Crystal record: Mn2InCrO5 (P63/mmc)

The starting structure is that of Zn2InGaO5 (P63/mmc), with Ga replaced by Cr, and Zn replaced by Mn.

Method
VASP relaxed the atoms and the lattice in PBE+U, with PBE PAW potentials (O, Cr_pv, Mn_pv, In_d), a 520 eV cutoff, Gaussian smearing of 0.05 eV, U = 3.7 eV on Cr d, U = 3.9 eV on Mn d and 8×8×1 k-points along the computed cell's own vectors. r2SCAN was run once at that geometry, with no U, from the same starting spins. Its potential for Cr has the 3p shell in the core. The spins are collinear and spin–orbit coupling is left out, so no moment has an orbital part. An atom's moment is the part within a sphere round it, so the atoms' moments needn't add up to the cell's. In a test, such moments on V to Ni lay typically 0.2 to 0.4 μB from measured ordered moments. In a test, a search of spin orders like the one below ended with antiparallel spins for three in four known antiferromagnets, and with parallel ones for seven in eight ferromagnets.

Computing times, on virtual CPUs of a shared server
Method | k-points | Work | Runs | Total CPU time
PBE+U (VASP) | 8×8×1 | 1 cell of 18 atoms, relaxed | 5 | 2 h
r2SCAN (VASP) | 8×8×1 | 1 cell of 18 atoms, fixed geometry | 1 | 60 min
A total includes any relaxation, mostly from another method's geometry, and further runs for band edges, spin states, other properties or references, whose cells and meshes can differ.

In a metal, r2SCAN tends to overstate moments. The PBE+U formation energy is against the pure elements, each relaxed by the same method but with no U on Cr or Mn. It includes the fitted corrections of Wang et al. (2021) that the Materials Project uses: −0.687 eV for each O, −1.999 eV for each Cr and −1.668 eV for each Mn. In a test on known compounds, such values lay typically 0.05 eV per atom from measured enthalpies, and over 0.18 in one case of ten. It doesn't show whether the crystal is stable against other compounds.

Results
Net spin moment of the 18-atom cell: PBE+U gives 26.00 μB, r2SCAN gives 26.00 μB
Formation energy: PBE+U gives −1.990 eV/atom
Volume: PBE+U gives 13.11 Å³ per atom

In PBE+U the state given has parallel spins, and no gap or one of under 0.1 eV. Its spins started with sizes of 4 μB on Cr and 5 μB on Mn. The crystal was first relaxed from a start with parallel spins, and two other patterns of signs were then tried at that geometry. The first state is the one given. The nearest other had antiparallel spins that cancel, and lay within 1 meV per atom of Cr or Mn of it, above or below. So small a difference leaves the true order open. The relaxation kept the symmetry of the atoms and their starting spins. Any distortions of under 0.02 Å were then averaged out.

Structure
The crystal is hexagonal, P63/mmc (No. 194), with a = 3.430 Å, c = 23.158 Å. These and the sites are of the conventional cell, and the computed one has 18 atoms.

Element | Site | Position | Spin moment in PBE+U (μB) | Spin moment in r2SCAN (μB)
O | 4f | 2/3, 1/3, 0.0462 | 0.02 | 0.04
O | 4e | 0, 0, 0.1626 | 0.03 | 0.09
O | 2d | 2/3, 1/3, 1/4 | −0.11 | −0.02
Cr | 2b | 0, 0, 1/4 | 3.19 | 3.11
Mn | 4f | 2/3, 1/3, 0.1361 | 4.57 | 4.46
In | 2a | 0, 0, 0 | 0.02 | 0.02